Trigonal Bi2GaAlO6 from first principles

Bi2GaAlO6 was derived from La2GaAlO6 (R-3; itself made from LaAlO3 by substitution) by replacing La by Bi.

The geometry is from PBE (VASP, 520 eV cutoff) under symmetry constraints. Single-point runs followed with the hybrid HSE06@PBE (GPAW). Values from the machine-learned potential MACE-MPA-0+D3(BJ) follow a separate relaxation.

Computing times, on virtual CPUs of a shared server
Method | k-points | One run
PBE (VASP) | 6×6×6 | not given
r2SCAN (VASP) | 6×6×6 | not given
HSE06@PBE (GPAW) | 3×3×3 | 2.2 min on 2 CPUs
r2SCAN0 (VASP) | 3×3×3 | not given
MACE-MPA-0+D3(BJ) | n/a | under 1 s on 1 CPU
One run is the wall time to compute the 10-atom cell from scratch, at fixed geometry with those k-points, plus any analysis of its bands, orbitals and charges, which differs between methods.

Spin-orbit coupling is left out of the properties listed below, though the crystal holds Bi. In PBE, the valence edge lies off the points of symmetry and was only roughly located, which at times puts the hole mass 10% or more off.

The crystal is trigonal (R-3). Its primitive cell in fractional coordinates:
a, b, c = 5.467, 5.467, 5.467 Å; α, β, γ = 60.93°, 60.93°, 60.93°
O 0.8223 0.2244 0.6894
O 0.2244 0.6894 0.8223
O 0.6894 0.8223 0.2244
O 0.1777 0.7756 0.3106
O 0.3106 0.1777 0.7756
O 0.7756 0.3106 0.1777
Al 0 0 0
Ga 0.5 0.5 0.5
Bi 0.2314 0.2314 0.2314
Bi 0.7686 0.7686 0.7686

Property | Method and value
Band gap (eV) | PBE gives 2.60, HSE06@PBE gives 3.79
Formation energy (eV/atom) | PBE gives −1.756, MACE-MPA-0+D3(BJ) gives −2.024
Volume per atom (Å³) | PBE gives 11.80, MACE-MPA-0+D3(BJ) gives 11.49
Bulk modulus (GPa) | MACE-MPA-0+D3(BJ) gives 132
Harmonic-mean electron mass (m_e) | PBE gives 0.378
Harmonic-mean hole mass (m_e) | PBE gives 1.13

In PBE the gap is indirect; the valence edge is mainly O p; the conduction edge is mainly Bi p.

At 0 K, MACE-MPA-0+D3(BJ) finds no imaginary vibration in a supercell of 80 atoms.